Relaxed structures: Mg2Pd5Au5

One point defect at a time was put into Mg2Pd5Au5: Mg vacancy; Pd vacancy (next to 8 Au, 2 Mg and 2 Pd); Au vacancy (next to 2 Au, 4 Mg and 6 Pd). The perfect cell has 36 atoms. Its lattice was held, and the atoms relaxed.

A neutral Mg vacancy in Mg2Pd5Au5 (C2/m), 36-atom cell, relaxed in r2SCAN:
35
Lattice="-6.0059 -6.0528 -0.014 -6.0059 6.0528 -0.014 3.9557 0 -7.9685" pbc="T T T"
Au -0.059 0 -7.974
Au -2.012 -4.038 -5.958
Mg -4.059 -2.038 -5.955
Pd 0.008 -2.023 -5.971
Pd -6.009 0 -5.976
Au -2.025 0 -5.965
Mg 1.972 0 -5.97
Mg -4.059 2.038 -5.955
Pd 0.008 2.023 -5.971
Au -2.012 4.038 -5.958
Au -4.024 -4.099 -3.96
Pd -6.015 -2.032 -3.981
Pd -2.04 -2.026 -4.001
Pd -8.023 0 -4.006
Au -4.033 0 -3.996
Pd -0.035 0 -4
Pd -6.015 2.032 -3.981
Pd -2.04 2.026 -4.001
Au -4.024 4.099 -3.96
Au -6.026 -4.065 -2.037
Pd -8.054 -2.017 -2.028
Mg -4.007 -2.037 -2.031
Au -6.046 0 -2.027
Pd -2.054 0 -2.021
Pd -8.054 2.017 -2.028
Mg -4.007 2.037 -2.031
Au -6.026 4.065 -2.037
Au -7.998 -4.03 -0.034
Au -10.021 -1.986 -0.048
Pd -6.006 -2.022 -0.016
Au -8.031 0 -0.043
Pd -0.003 0 -0.003
Au -10.021 1.986 -0.048
Pd -6.006 2.022 -0.016
Au -7.998 4.03 -0.034

A neutral Mg vacancy in Mg2Pd5Au5 (C2/m), 36-atom cell, relaxed in PBEsol:
35
Lattice="-5.9573 -6.0105 -0.0114 -5.9573 6.0105 -0.0114 3.9271 0 -7.9076" pbc="T T T"
Au -0.054 0 -7.912
Au -1.989 -4.011 -5.912
Mg -4.022 -2.023 -5.91
Pd -0.002 -2.01 -5.924
Pd -5.97 0 -5.926
Au -2.002 0 -5.919
Mg 1.957 0 -5.925
Mg -4.022 2.023 -5.91
Pd -0.002 2.01 -5.924
Au -1.989 4.011 -5.912
Pd -2.012 -2.013 -3.967
Pd -7.952 0 -3.964
Au -3.998 0 -3.963
Pd -0.038 0 -3.964
Pd -2.012 2.013 -3.967
Au -3.989 -4.072 -3.925
Pd -5.974 -2.017 -3.948
Pd -5.974 2.017 -3.948
Au -3.989 4.072 -3.925
Au -5.98 -4.038 -2.017
Pd -7.977 -1.999 -2.009
Mg -3.975 -2.022 -2.01
Au -5.998 0 -2.007
Pd -2.024 0 -2.004
Pd -7.977 1.999 -2.009
Mg -3.975 2.022 -2.01
Au -5.98 4.038 -2.017
Au -7.934 -4.001 -0.03
Au -9.94 -1.969 -0.047
Pd -5.958 -2.009 -0.014
Au -7.967 0 -0.041
Pd 0.002 0 -0.009
Au -9.94 1.969 -0.047
Pd -5.958 2.009 -0.014
Au -7.934 4.001 -0.03

A neutral Pd vacancy (next to 8 Au, 2 Mg and 2 Pd) in Mg2Pd5Au5 (C2/m), 36-atom cell, relaxed in r2SCAN:
{"group": "C2/m", "cell": {"a": 12.012, "b": 12.106, "c": 8.896, "beta": 116.27}, "sites": [["Au", "2d", 0, 0.5, 0.5], ["Au", "4h", 0, 0.1665, 0.5], ["Au", "4i", 0.086, 0.5, 0.2522], ["Au", "4i", 0.1681, 0.5, 0.0009], ["Au", "8j", 0.0861, 0.1662, 0.2522], ["Au", "8j", 0.1627, 0.1641, 0.0006], ["Mg", "4i", 0.0809, 0, 0.7496], ["Mg", "8j", 0.0842, 0.3332, 0.7477], ["Pd", "4g", 0, 0.3326, 0], ["Pd", "4i", 0.1653, 0, 0.4985], ["Pd", "4i", 0.2468, 0.5, 0.7479], ["Pd", "8j", 0.1666, 0.3338, 0.4992], ["Pd", "8j", 0.245, 0.167, 0.7491]]}

A neutral Pd vacancy (next to 8 Au, 2 Mg and 2 Pd) in Mg2Pd5Au5 (C2/m), 36-atom cell, relaxed in PBEsol:
{"group": "C2/m", "cell": {"a": 11.915, "b": 12.021, "c": 8.829, "beta": 116.3}, "sites": [["Au", "2d", 0, 0.5, 0.5], ["Au", "4h", 0, 0.1664, 0.5], ["Au", "4i", 0.0864, 0.5, 0.2522], ["Au", "4i", 0.1678, 0.5, 0.0005], ["Au", "8j", 0.0865, 0.1663, 0.2522], ["Au", "8j", 0.163, 0.1645, 0.0007], ["Mg", "4i", 0.0806, 0, 0.7507], ["Mg", "8j", 0.084, 0.3331, 0.7477], ["Pd", "4g", 0, 0.3327, 0], ["Pd", "4i", 0.166, 0, 0.4989], ["Pd", "4i", 0.2479, 0.5, 0.7479], ["Pd", "8j", 0.1672, 0.3338, 0.4992], ["Pd", "8j", 0.246, 0.1668, 0.749]]}

A neutral Au vacancy (next to 2 Au, 4 Mg and 6 Pd) in Mg2Pd5Au5 (C2/m), 36-atom cell, relaxed in r2SCAN:
{"group": "C2/m", "cell": {"a": 12.012, "b": 12.106, "c": 8.896, "beta": 116.27}, "sites": [["Au", "4h", 0, 0.1695, 0.5], ["Au", "4i", 0.0868, 0.5, 0.2599], ["Au", "4i", 0.1651, 0.5, 0.9972], ["Au", "8j", 0.0851, 0.1681, 0.2526], ["Au", "8j", 0.1667, 0.1675, 0.0011], ["Mg", "4i", 0.0838, 0, 0.7477], ["Mg", "8j", 0.0799, 0.341, 0.7363], ["Pd", "2a", 0, 0, 0], ["Pd", "4g", 0, 0.3351, 0], ["Pd", "4i", 0.1646, 0, 0.4977], ["Pd", "4i", 0.2457, 0.5, 0.7445], ["Pd", "8j", 0.1667, 0.3354, 0.4995], ["Pd", "8j", 0.2455, 0.1663, 0.7476]]}

A neutral Au vacancy (next to 2 Au, 4 Mg and 6 Pd) in Mg2Pd5Au5 (C2/m), 36-atom cell, relaxed in PBEsol:
{"group": "C2/m", "cell": {"a": 11.915, "b": 12.021, "c": 8.829, "beta": 116.3}, "sites": [["Au", "4h", 0, 0.1693, 0.5], ["Au", "4i", 0.0876, 0.5, 0.259], ["Au", "4i", 0.1653, 0.5, 0.9975], ["Au", "8j", 0.0853, 0.1683, 0.2524], ["Au", "8j", 0.1666, 0.1676, 0.0008], ["Mg", "4i", 0.0837, 0, 0.7481], ["Mg", "8j", 0.0799, 0.3412, 0.7365], ["Pd", "2a", 0, 0, 0], ["Pd", "4g", 0, 0.3351, 0], ["Pd", "4i", 0.1651, 0, 0.4977], ["Pd", "4i", 0.2475, 0.5, 0.7454], ["Pd", "8j", 0.1678, 0.3353, 0.4995], ["Pd", "8j", 0.2464, 0.1665, 0.7476]]}
